Tetragonal Y5NiS4 from first principles

This crystal was derived from Y5NiSe4 (I4/m) by replacing Se by S.

Structure relaxed by PBEsol in a DFT program. Relaxed separately: the machine-learned potential MACE-MPA-0 and r2SCAN.

Computing times, on virtual CPUs of a shared AMD EPYC server
Method | k-points | One run
PBEsol | 6×6×6 | 35 s on 1 CPU
r2SCAN | 6×6×6 | 36 s on 1 CPU
MACE-MPA-0 | n/a | under 1 s on 1 CPU
PBEsol+DMFT (w2dynamics) | 8×8×8 | not given
One run is the wall time to compute the 10-atom cell from scratch, at fixed geometry with those k-points, plus any analysis of its bands, orbitals and charges, which differs between methods. DMFT's k-points and times are for primitive cells, which can have fewer atoms, and one run covers its bands and all the iterations of its loop.

The properties listed below are for a state with no moment on Ni. The formation energy's elemental references include the S8 molecule. The density of states is a broadened average over interpolated bands, and can be 20% or more from the value at the Fermi level itself.

The crystal is tetragonal (I4/m). Its primitive cell in POSCAR format:
Y5NiS4
1.0
-4.3216 4.3216 -2.749
4.3216 -4.3216 -2.749
-4.3216 -4.3216 2.749
Ni S Y
1 4 5
Direct
0.5 0.5 0
0.0962 0.6964 0.7926
0.9038 0.3036 0.2074
0.3036 0.0962 0.3997
0.6964 0.9038 0.6003
0 0 0
0.2047 0.3998 0.6044
0.7953 0.6002 0.3956
0.6002 0.2047 0.8049
0.3998 0.7953 0.1951

Formation energy (eV/atom): PBEsol gives −1.783, MACE-MPA-0 gives −1.681, r2SCAN gives −1.920
Volume per atom (Å³): PBEsol gives 20.54, MACE-MPA-0 gives 21.68, r2SCAN gives 21.46
Bulk modulus (GPa): PBEsol gives 94, MACE-MPA-0 gives 78, r2SCAN gives 86
Density of states at E_F (states/eV per atom): PBEsol gives 0.60, r2SCAN gives 0.63
Shear modulus (GPa): PBEsol gives 50, MACE-MPA-0 gives 45, r2SCAN gives 49
Debye temperature from elasticity (K): PBEsol gives 378, MACE-MPA-0 gives 363, r2SCAN gives 377
Highest phonon at Γ (cm⁻¹): PBEsol gives 287, MACE-MPA-0 gives 254, r2SCAN gives 280

It has no band gap in PBEsol, and the states at the Fermi level are mainly Y d. Dynamical mean-field theory (PBEsol+DMFT in w2dynamics; U = 8.5 eV and J = 0.93 eV on Ni d; a static U of 3 eV on S p) describes the paramagnet at 600 K. Such results depend on U and J, and some true Mott insulators stay metals. The paramagnet is a Fermi liquid. It has a mass enhancement of 1.0 and no large unscreened d moment.

At 0 K, PBEsol finds no imaginary vibration at the zone centre.